Crystal record: Sr4Ag2Cu2BiAs3 (Imm2)

Sr4Ag2Cu2BiAs3 was built from Sr2AgCuAs2 (P-6m2) by replacing 25% of the As by Bi in an ordered pattern.

We optimised the atoms and lattice with plane-wave r2SCAN in VASP, keeping the symmetry. For comparison we relaxed it with PBEsol (GPAW) and the machine-learned potential PET-OMat-S.

Computing times, on virtual CPUs of a shared Intel Xeon server
Method | k-points | One run
r2SCAN (VASP) | 7×7×7 | not given
PBEsol (GPAW) | 7×7×7 | 11 min on 8 CPUs
PET-OMat-S | n/a | under 1 s on 1 CPU
One run is the wall time to compute the 12-atom cell from scratch, at fixed geometry with those k-points, plus any analysis of its bands, orbitals and charges, which differs between methods.

The density of states is a broadened average over interpolated bands, and can be 20% or more from the value at the Fermi level itself.

The crystal is orthorhombic (Imm2). Its primitive cell in extended XYZ format, in Å:
12
Lattice="-4.5121 0 0 0 7.8374 0 2.256 -3.9187 -8.5516" pbc="T T T"
Cu -2.256 -1.302 -8.509
Cu -2.256 6.535 -0.042
Bi -2.256 -1.286 -4.276
As 0 2.565 -4.276
As 0 -2.606 -8.539
As 0 5.231 -0.013
Sr -2.256 3.873 -6.492
Sr 0 0.064 -6.495
Sr -2.256 3.873 -2.06
Sr 0 0.064 -2.057
Ag 0 5.051 -4.276
Ag -2.256 1.448 -4.276

At 0 K, PET-OMat-S finds no imaginary vibration in a supercell of 48 atoms. Its r2SCAN energy of mixing from Sr2AgCuAs2 and Sr2AgCuBi2 in the P-6m2 structure is +37 meV/atom.

Formation energy (eV/atom): r2SCAN gives −0.817, PBEsol gives −0.694, PET-OMat-S gives −0.675
Volume per atom (Å³): r2SCAN gives 25.20, PBEsol gives 24.45, PET-OMat-S gives 25.72
Bulk modulus (GPa): PET-OMat-S gives 47
Density of states within 0.4 eV of E_F (states/eV per atom): r2SCAN gives 0.10, PBEsol gives 0.20

It has no band gap in r2SCAN.